Computed properties of Cs2Pb2ICl3Br2 (Fmmm)

Cs2Pb2ICl3Br2 was built from CsPbCl2Br (P4/mmm; itself made from CsPbI2Br by substitution) by replacing 25% of the Cl by I in an ordered pattern.

Structure relaxed by PBEsol in the program Quantum ESPRESSO. Also run on that structure: the hybrid HSE06@PBE (GPAW). Relaxed separately: the machine-learned potential SevenNet-0.

Computing times, on virtual CPUs of a shared server
Method | k-points | One run
PBEsol (Quantum ESPRESSO) | 4×4×4 | 3.8 min on 6 CPUs
HSE06@PBE (GPAW) | 2×2×2 | not given
SevenNet-0 | n/a | under 1 s on 1 CPU
One run is the wall time to compute the 10-atom cell from scratch, at fixed geometry with those k-points, plus any analysis of its bands, orbitals and charges, which differs between methods.

A machine-learned potential finds that this structure, once disturbed, distorts and gains at least 18 meV per atom. Spin-orbit coupling is left out of the properties listed below, though the crystal holds I and Pb. The formation energy's elemental references include the Br2 molecule and the I2 molecule.

Property | Method and value
Band gap (eV) | PBEsol gives 1.50, HSE06@PBE gives 2.11
Formation energy (eV/atom) | PBEsol gives −1.439, SevenNet-0 gives −1.463
Volume per atom (Å³) | PBEsol gives 39.22, SevenNet-0 gives 42.05
Bulk modulus (GPa) | SevenNet-0 gives 20

In PBEsol the gap is direct in this ordered cell; the valence edge is mainly Pb s, Cl p and Br p; the conduction edge is mainly Pb p.

At 0 K, local-orbital PBE+D3 in the program CP2K finds it unstable, with imaginary vibration at the zone centre (down to 39i cm⁻¹).

The crystal is orthorhombic (Fmmm). Its primitive cell in POSCAR format:
Cs2Pb2ICl3Br2
1.0
-5.5991 0 -5.9489
-5.5991 0 5.9489
5.5991 5.8882 0
I Cl Br Cs Pb
1 3 2 2 2
Direct
0.25 0.75 0
0.75 0.25 0
0.75 0.75 0
0.25 0.25 0
0.25 0.25 0.5
0.75 0.75 0.5
0.25 0.75 0.5
0.75 0.25 0.5
0.9871 0.0129 0
0.5129 0.4871 0

Pb has 2 Br at 2.95, 3 Cl at 2.80 to 2.82 and 1 I at 3.13 Å.